Crystal record: KZnGaF6 (P312)

KZnGaF6 was built from KHgGaF6 (P312) by replacing Hg by Zn.

r2SCAN: meta-GGA DFT (our DFT code), gave the structure
HSE06: hybrid DFT (VASP), at the r2SCAN geometry
PBEsol: plane-wave DFT (our DFT code), relaxed for itself
PET-MAD-S 1.6: machine-learned potential, relaxed for itself

Computing times, on virtual CPUs of a shared AMD EPYC server
Method | k-points | One run
r2SCAN (our DFT code) | 5×5×4 | 23 s on 1 CPU
PBEsol (our DFT code) | 5×5×4 | 14 s on 1 CPU
r2SCAN+D3(BJ) (our DFT code) | 5×5×4 | 14 s on 1 CPU
OFR2 (VASP) | 5×5×4 | not given
B1WC (VASP) | 3×3×3 | not given
HSE06 (VASP) | 3×3×3 | not given
HSE06+BSE (VASP) | 5×5×5 | not given
PET-MAD-S 1.6 | n/a | under 1 s on 1 CPU
One run is the wall time to compute the 9-atom cell from scratch, at fixed geometry with those k-points, plus any analysis of its bands, orbitals and charges, which differs between methods. The time of a method with +BSE in its name includes its semilocal bands and screening, but not the run whose gap it borrows.

Property | Method and value
Band gap (eV) | r2SCAN gives 5.82, HSE06 gives 7.47, PBEsol gives 4.98
Formation energy (eV/atom) | r2SCAN gives −2.879, PBEsol gives −2.631, PET-MAD-S 1.6 gives −2.907
Volume per atom (Å³) | r2SCAN gives 15.08, PBEsol gives 15.19, PET-MAD-S 1.6 gives 15.10
Mean static permittivity | r2SCAN gives 5.0, PBEsol gives 5.5
Bulk modulus (GPa) | PBEsol gives 38, PET-MAD-S 1.6 gives 44
Harmonic-mean electron mass (m_e) | r2SCAN gives 0.593, PBEsol gives 0.600
Mean electronic permittivity | r2SCAN gives 1.97, PBEsol gives 2.06

In r2SCAN the gap is nearly direct; the valence edge is mainly F p and Zn d. Excitons were added by the Bethe-Salpeter equation (HSE06+BSE, in VASP), on PBEsol bands moved rigidly to the gap of HSE06. In tests, such excitons' binding energies lay up to 35% above those of published calculations. The ions are held still. In a polar crystal their screening weakens the real binding, at times severalfold if it is well under 1 eV. The equation's k-mesh and limited bands can put its refractive index 5% off, or 10% near the absorption edge. HSE06's gap is often 1 to 3 eV too narrow in a wide-gap crystal, and about 1 eV in a thin film, which puts the excitons too low by as much, and an index up to 15% too high. In HSE06+BSE, the lowest direct exciton's binding energy is 2.20 eV, the lowest bright exciton's energy is 5.30 eV and the mean refractive index at 589 nm is 1.46. The binding energy counts from the smallest direct gap, and that exciton is bright.

At 0 K, r2SCAN finds no imaginary vibration at the zone centre.

The crystal is trigonal (P312). Its primitive cell in POSCAR format:
KZnGaF6
1.0
2.6255 -4.5475 0
2.6255 4.5475 0
0 0 5.6851
F K Ga Zn
6 1 1 1
Direct
0.3864 0.019 0.6886
0.981 0.3674 0.6886
0.6326 0.6136 0.6886
0.981 0.6136 0.3114
0.6326 0.019 0.3114
0.3864 0.3674 0.3114
0 0 0
0.6667 0.3333 0.5
0.3333 0.6667 0.5

K has 6 F at 2.66 Å; Zn has 6 F at 2.03 Å; Ga has 6 F at 1.90 Å.